Relaxed structures: Ga2NP

Films of Ga2NP with (11-20) faces were cut to different thicknesses. Each has the bulk's composition, and bare surfaces. The in-plane lattice was held at the bulk's, and all atoms relaxed.

The (11-20) surface of Ga2NP (P3m1), 3.6 Å film, relaxed in PBE (VASP):
8
Lattice="5.9013 0 0 0 6.1559 0 0 0 14.7771" pbc="T T F"
P 3.78 4.867 6.02
Ga 5.855 4.874 7.011
N 0.894 0.261 7.372
Ga 2.749 0.258 7.379
N 0.894 3.339 7.405
Ga 2.749 3.335 7.398
Ga 5.855 1.796 7.766
P 3.78 1.789 8.757

The (11-20) surface of Ga2NP (P3m1), 5.3 Å film, relaxed in PBE (VASP):
12
Lattice="5.9013 0 0 0 6.1559 0 0 0 16.5542" pbc="T T F"
P 3.711 5.312 6.097
N 0.847 3.145 6.742
Ga 2.711 3.319 6.67
Ga 5.865 4.815 6.866
Ga 0.298 1.985 8.277
P 3.779 1.98 8.277
Ga 2.806 5.999 8.277
N 0.781 6.101 8.277
Ga 5.865 4.815 9.688
N 0.847 3.145 9.812
Ga 2.711 3.319 9.884
P 3.711 5.312 10.457

The (11-20) surface of Ga2NP (P3m1), 7.1 Å film, relaxed in PBE (VASP):
16
Lattice="5.9013 0 0 0 6.1559 0 0 0 18.3313" pbc="T T F"
P 3.723 5.25 5.967
Ga 2.714 3.363 6.793
N 0.856 3.225 6.974
Ga 5.793 4.86 7
Ga 2.773 6.049 8.033
N 0.783 6.129 8.229
Ga 0.266 1.971 8.31
P 3.747 1.984 8.333
Ga 0.266 5.049 10.021
P 3.747 5.062 9.998
N 0.783 3.051 10.102
Ga 2.773 2.971 10.298
Ga 5.793 1.782 11.332
N 0.856 0.147 11.357
Ga 2.714 0.285 11.539
P 3.723 2.172 12.364
